Relaxed structures: Ge2SbGaTe5

One point defect at a time was put into Ge2SbGaTe5: Ge vacancy (site 2 of 2); Sb-on-Te antisite (next to 3 Ga). The perfect cell has 36 atoms. Its lattice was held, and the atoms relaxed.

A neutral Ge vacancy (site 2 of 2) in Ge2SbGaTe5 (P3m1), 36-atom cell, relaxed in rev-vdW-DF2 (VASP):
{"group": "P3m1", "cell": {"a": 8.4, "c": 16.726}, "sites": [["Ga", "1c", "2/3", "1/3", 0.686], ["Ga", "3d", 0.169, 0.3379, 0.6766], ["Ge", "1b", "1/3", "2/3", 0.9053], ["Ge", "3d", 0.3298, 0.1649, 0.8909], ["Ge", "3d", 0.5021, 0.0043, 0.1019], ["Sb", "1c", "2/3", "1/3", 0.3026], ["Sb", "3d", 0.1676, 0.3352, 0.3271], ["Te", "1a", 0, 0, 0.4316], ["Te", "1a", 0, 0, 0.7907], ["Te", "1b", "1/3", "2/3", 0.2], ["Te", "1b", "1/3", "2/3", 0.5916], ["Te", "1c", "2/3", "1/3", 0.9929], ["Te", "3d", 0.001, 0.5005, 0.7901], ["Te", "3d", 0.1653, 0.3306, 0.9947], ["Te", "3d", 0.3236, 0.1618, 0.1961], ["Te", "3d", 0.335, 0.1675, 0.5969], ["Te", "3d", 0.5051, 0.0102, 0.426]]}

A neutral Sb-on-Te antisite (next to 3 Ga) in Ge2SbGaTe5 (P3m1), 36-atom cell, relaxed in rev-vdW-DF2 (VASP):
{"group": "P3m1", "cell": {"a": 8.4, "c": 16.726}, "sites": [["Ga", "1b", "1/3", "2/3", 0.6752], ["Ga", "3d", 0.342, 0.171, 0.6702], ["Ge", "1a", 0, 0, 0.8885], ["Ge", "1c", "2/3", "1/3", 0.1001], ["Ge", "3d", 0.0075, 0.5037, 0.8889], ["Ge", "3d", 0.1645, 0.3289, 0.0987], ["Sb", "1a", 0, 0, 0.6016], ["Sb", "1b", "1/3", "2/3", 0.3281], ["Sb", "3d", 0.3342, 0.1671, 0.3248], ["Te", "1a", 0, 0, 0.2035], ["Te", "1b", "1/3", "2/3", 0.997], ["Te", "1c", "2/3", "1/3", 0.4314], ["Te", "1c", "2/3", "1/3", 0.7843], ["Te", "3d", 0.0009, 0.5004, 0.2026], ["Te", "3d", 0.0037, 0.5018, 0.5903], ["Te", "3d", 0.1638, 0.3276, 0.4322], ["Te", "3d", 0.1694, 0.3388, 0.7926], ["Te", "3d", 0.3322, 0.1661, 0.9964]]}
